Relaxed structures: MgAl2Se4

In MgAl2Se4, every Al atom was replaced by Sc or Ga. Each began in the structure of MgAl2Se4, and the atoms and the lattice relaxed within its symmetry.

MgAl2Se4 (R-3m), relaxed in vdW-DF3-opt2 (Quantum ESPRESSO):
{"group": "R-3m", "cell": {"a": 3.894, "c": 38.652}, "sites": [["Al", "6c", 0, 0, 0.2367], ["Mg", "3a", 0, 0, 0], ["Se", "6c", 0, 0, 0.1245], ["Se", "6c", 0, 0, 0.2963]]}

MgAl2Se4 (R-3m), relaxed in r2SCAN+rVV10 (our DFT code):
{"group": "R-3m", "cell": {"a": 3.875, "c": 38.686}, "sites": [["Al", "6c", 0, 0, 0.2371], ["Mg", "3a", 0, 0, 0], ["Se", "6c", 0, 0, 0.1234], ["Se", "6c", 0, 0, 0.2962]]}

MgSc2Se4 (R-3m), unstable to distortion according to a learned potential, relaxed in vdW-DF3-opt2 (Quantum ESPRESSO):
{"group": "R-3m", "cell": {"a": 4.138, "c": 38.705}, "sites": [["Mg", "3a", 0, 0, 0], ["Sc", "6c", 0, 0, 0.2336], ["Se", "6c", 0, 0, 0.126], ["Se", "6c", 0, 0, 0.2973]]}

MgSc2Se4 (R-3m), unstable to distortion according to a learned potential, relaxed in r2SCAN+rVV10 (our DFT code):
{"group": "R-3m", "cell": {"a": 4.135, "c": 38.812}, "sites": [["Mg", "3a", 0, 0, 0], ["Sc", "6c", 0, 0, 0.2341], ["Se", "6c", 0, 0, 0.1254], ["Se", "6c", 0, 0, 0.2976]]}

MgSc2Se4 (R-3m), unstable to distortion according to a learned potential, relaxed in LDA (SIESTA):
{"group": "R-3m", "cell": {"a": 4.122, "c": 37.047}, "sites": [["Mg", "3a", 0, 0, 0], ["Sc", "6c", 0, 0, 0.2305], ["Se", "6c", 0, 0, 0.1284], ["Se", "6c", 0, 0, 0.2964]]}

MgGa2Se4 (R-3m), relaxed in rev-vdW-DF2 (VASP):
{"group": "R-3m", "cell": {"a": 3.92, "c": 38.631}, "sites": [["Ga", "6c", 0, 0, 0.2366], ["Mg", "3a", 0, 0, 0], ["Se", "6c", 0, 0, 0.1253], ["Se", "6c", 0, 0, 0.2971]]}

MgGa2Se4 (R-3m), relaxed in vdW-DF3-opt2 (Quantum ESPRESSO):
{"group": "R-3m", "cell": {"a": 3.914, "c": 38.507}, "sites": [["Ga", "6c", 0, 0, 0.2364], ["Mg", "3a", 0, 0, 0], ["Se", "6c", 0, 0, 0.1256], ["Se", "6c", 0, 0, 0.297]]}

MgGa2Se4 (R-3m), relaxed in r2SCAN+rVV10 (our DFT code):
{"group": "R-3m", "cell": {"a": 3.885, "c": 38.576}, "sites": [["Ga", "6c", 0, 0, 0.237], ["Mg", "3a", 0, 0, 0], ["Se", "6c", 0, 0, 0.1243], ["Se", "6c", 0, 0, 0.2968]]}

MgGa2Se4 (R-3m), relaxed in LDA (SIESTA):
{"group": "R-3m", "cell": {"a": 3.879, "c": 37.939}, "sites": [["Ga", "6c", 0, 0, 0.2356], ["Mg", "3a", 0, 0, 0], ["Se", "6c", 0, 0, 0.1266], ["Se", "6c", 0, 0, 0.2968]]}

MgGa2Se4 (R-3m), held on the lattice of MgAl2Se4, relaxed in HSE06+D3 (VASP):
{"group": "R-3m", "cell": {"a": 3.867, "c": 39.04}, "sites": [["Ga", "6c", 0, 0, 0.2383], ["Mg", "3a", 0, 0, 0], ["Se", "6c", 0, 0, 0.1227], ["Se", "6c", 0, 0, 0.2974]]}

MgGa2Se4 (R-3m), held on the lattice of MgAl2Se4, relaxed in rVV10 (our DFT code):
{"group": "R-3m", "cell": {"a": 3.935, "c": 38.805}, "sites": [["Ga", "6c", 0, 0, 0.2362], ["Mg", "3a", 0, 0, 0], ["Se", "6c", 0, 0, 0.1261], ["Se", "6c", 0, 0, 0.2969]]}

MgGa2Se4 (R-3m), held on the lattice of MgAl2Se4, relaxed in r2SCAN+D3(BJ) (our DFT code):
{"group": "R-3m", "cell": {"a": 3.868, "c": 38.621}, "sites": [["Ga", "6c", 0, 0, 0.2371], ["Mg", "3a", 0, 0, 0], ["Se", "6c", 0, 0, 0.1242], ["Se", "6c", 0, 0, 0.2968]]}

MgGa2Se4 (R-3m), held on the lattice of MgAl2Se4, relaxed in vdW-DF3-opt2 (Quantum ESPRESSO):
{"group": "R-3m", "cell": {"a": 3.894, "c": 38.653}, "sites": [["Ga", "6c", 0, 0, 0.2366], ["Mg", "3a", 0, 0, 0], ["Se", "6c", 0, 0, 0.1255], ["Se", "6c", 0, 0, 0.297]]}

MgGa2Se4 (R-3m), held on the lattice of MgAl2Se4, relaxed in r2SCAN+rVV10 (our DFT code):
{"group": "R-3m", "cell": {"a": 3.875, "c": 38.681}, "sites": [["Ga", "6c", 0, 0, 0.2371], ["Mg", "3a", 0, 0, 0], ["Se", "6c", 0, 0, 0.1242], ["Se", "6c", 0, 0, 0.2968]]}

MgGa2Se4 (R-3m), held on the lattice of MgAl2Se4, relaxed in LDA (SIESTA):
{"group": "R-3m", "cell": {"a": 3.856, "c": 38.137}, "sites": [["Ga", "6c", 0, 0, 0.2359], ["Mg", "3a", 0, 0, 0], ["Se", "6c", 0, 0, 0.1264], ["Se", "6c", 0, 0, 0.2967]]}
